Computed properties of AgInSn (I4mm)

The starting structure is that of In (I4/mmm), with 1/3 of the In replaced by Ag and 1/3 of the In replaced by Sn in one ordered arrangement.

We optimised the atoms and lattice with plane-wave PBEsol in VASP, keeping the symmetry. For comparison we relaxed it with the machine-learned potential MACE-MPA-0.

Computing times, on virtual CPUs of a shared server
Method | k-points | One run
PBEsol (VASP) | 11×11×11 | 2.4 min on 1 CPU
MACE-MPA-0 | n/a | under 1 s on 1 CPU
One run is the wall time to compute the 3-atom cell from scratch, at fixed geometry with those k-points, plus any analysis of its bands, orbitals and charges, which differs between methods.

The density of states is a broadened average over interpolated bands, and can be 20% or more from the value at the Fermi level itself. The Fermi velocity is from interpolated bands, which at times puts it 10 to 20% too low.

data_AgInSn
_symmetry_space_group_name_H-M 'I4mm'
_symmetry_Int_Tables_number 107
_cell_length_a 3.255
_cell_length_b 3.255
_cell_length_c 12.618
_cell_angle_alpha 90
_cell_angle_beta 90
_cell_angle_gamma 90
loop_
_atom_site_label
_atom_site_fract_x
_atom_site_fract_y
_atom_site_fract_z
Ag1 0 0 0.0015
In1 0 0 0.6519
Sn1 0 0 0.3466

Property | PBEsol | MACE-MPA-0
Formation energy (eV/atom) | 0.010 | 0.019
Volume per atom (Å³) | 22.28 | 24.04
Density of states at E_F (states/eV per atom) | 0.46 | n/a
Mean Fermi velocity (10⁵ m/s) | 10.6 | n/a

It has no band gap in PBEsol. With 15×15×15 k-points in place of 11×11×11, PBEsol gives a density of states at E_F of 0.42 states/eV per atom and a mean Fermi velocity of 11.5 × 10⁵ m/s.

At 0 K, MACE-MPA-0 finds almost no stiffness against one strain.